Relaxed structures: Hf2VC3

In Hf2VC3, one C atom in 12 (next to 3 Hf and 3 V) was replaced by B, N or Ge. All runs used one cell of 24 atoms, in which the atoms and the lattice relaxed.

Hf2VC3 (P-3m1), relaxed in MS-PBEl (VASP):
{"group": "P-3m1", "cell": {"a": 3.173, "c": 7.722}, "sites": [["C", "1a", 0, 0, 0], ["C", "2d", "1/3", "2/3", 0.6489], ["Hf", "2d", "1/3", "2/3", 0.1757], ["V", "1b", 0, 0, 0.5]]}

B substituting for C (next to 3 Hf and 3 V) in Hf2VC3 (P-3m1), 1 in 12, relaxed in r2SCAN (VASP):
{"group": "P3m1", "cell": {"a": 6.365, "c": 7.747}, "sites": [["B", "1a", 0, 0, 0.3583], ["C", "1b", "1/3", "2/3", 0.6494], ["C", "1c", "2/3", "1/3", 0.0003], ["C", "3d", 0.001, 0.5005, 0.3504], ["C", "3d", 0.1668, 0.3337, 0.9987], ["C", "3d", 0.3346, 0.1673, 0.6494], ["Hf", "1a", 0, 0, 0.8231], ["Hf", "1b", "1/3", "2/3", 0.1745], ["Hf", "3d", 0.336, 0.168, 0.1733], ["Hf", "3d", 0.5002, 0.0004, 0.8246], ["V", "1c", "2/3", "1/3", 0.5013], ["V", "3d", 0.1705, 0.3409, 0.5013]]}

B substituting for C (next to 3 Hf and 3 V) in Hf2VC3 (P-3m1), 1 in 12, relaxed in PBEsol (VASP):
{"group": "P3m1", "cell": {"a": 6.325, "c": 7.692}, "sites": [["B", "1a", 0, 0, 0.3598], ["C", "1b", "1/3", "2/3", 0.6483], ["C", "1c", "2/3", "1/3", 0.0006], ["C", "3d", 0.0011, 0.5005, 0.3514], ["C", "3d", 0.1667, 0.3335, 0.9987], ["C", "3d", 0.3344, 0.1672, 0.648], ["Hf", "1a", 0, 0, 0.8224], ["Hf", "1b", "1/3", "2/3", 0.1746], ["Hf", "3d", 0.3362, 0.1681, 0.1735], ["Hf", "3d", 0.5002, 0.0005, 0.8242], ["V", "1c", "2/3", "1/3", 0.5014], ["V", "3d", 0.1713, 0.3427, 0.5017]]}

B substituting for C (next to 3 Hf and 3 V) in Hf2VC3 (P-3m1), 1 in 12, relaxed in MS-PBEl (VASP):
{"group": "P3m1", "cell": {"a": 6.363, "c": 7.742}, "sites": [["B", "1a", 0, 0, 0.3582], ["C", "1b", "1/3", "2/3", 0.6492], ["C", "1c", "2/3", "1/3", 0.0003], ["C", "3d", 0.0009, 0.5005, 0.3507], ["C", "3d", 0.1668, 0.3336, 0.9987], ["C", "3d", 0.3342, 0.1671, 0.6489], ["Hf", "1a", 0, 0, 0.823], ["Hf", "1b", "1/3", "2/3", 0.1745], ["Hf", "3d", 0.3361, 0.168, 0.1732], ["Hf", "3d", 0.5002, 0.0005, 0.8247], ["V", "1c", "2/3", "1/3", 0.5009], ["V", "3d", 0.1708, 0.3417, 0.5017]]}

N substituting for C (next to 3 Hf and 3 V) in Hf2VC3 (P-3m1), 1 in 12, relaxed in r2SCAN (VASP):
{"group": "P3m1", "cell": {"a": 6.348, "c": 7.706}, "sites": [["C", "1b", "1/3", "2/3", 0.6487], ["C", "1c", "2/3", "1/3", 0.0025], ["C", "3d", 0.0024, 0.5012, 0.3512], ["C", "3d", 0.166, 0.3321, 0.0009], ["C", "3d", 0.3343, 0.1672, 0.6489], ["Hf", "1a", 0, 0, 0.8214], ["Hf", "1b", "1/3", "2/3", 0.1737], ["Hf", "3d", 0.3323, 0.1662, 0.1769], ["Hf", "3d", 0.5004, 0.0007, 0.8247], ["N", "1a", 0, 0, 0.3421], ["V", "1c", "2/3", "1/3", 0.5025], ["V", "3d", 0.1719, 0.3438, 0.5005]]}

N substituting for C (next to 3 Hf and 3 V) in Hf2VC3 (P-3m1), 1 in 12, relaxed in PBEsol (VASP):
{"group": "P3m1", "cell": {"a": 6.306, "c": 7.657}, "sites": [["C", "1b", "1/3", "2/3", 0.6477], ["C", "1c", "2/3", "1/3", 0.0022], ["C", "3d", 0.0015, 0.5008, 0.3522], ["C", "3d", 0.1661, 0.3322, 0.0009], ["C", "3d", 0.3339, 0.1669, 0.6476], ["Hf", "1a", 0, 0, 0.8219], ["Hf", "1b", "1/3", "2/3", 0.1748], ["Hf", "3d", 0.3324, 0.1662, 0.1771], ["Hf", "3d", 0.5003, 0.0005, 0.8241], ["N", "1a", 0, 0, 0.3447], ["V", "1c", "2/3", "1/3", 0.5015], ["V", "3d", 0.1703, 0.3406, 0.5004]]}

N substituting for C (next to 3 Hf and 3 V) in Hf2VC3 (P-3m1), 1 in 12, relaxed in MS-PBEl (VASP):
{"group": "P3m1", "cell": {"a": 6.346, "c": 7.703}, "sites": [["C", "1b", "1/3", "2/3", 0.6491], ["C", "1c", "2/3", "1/3", 0.0024], ["C", "3d", 0.0015, 0.5008, 0.3512], ["C", "3d", 0.1661, 0.3321, 0.001], ["C", "3d", 0.3337, 0.1669, 0.6484], ["Hf", "1a", 0, 0, 0.8221], ["Hf", "1b", "1/3", "2/3", 0.1743], ["Hf", "3d", 0.3325, 0.1663, 0.1766], ["Hf", "3d", 0.5003, 0.0006, 0.8245], ["N", "1a", 0, 0, 0.3442], ["V", "1c", "2/3", "1/3", 0.5009], ["V", "3d", 0.1711, 0.3422, 0.5006]]}
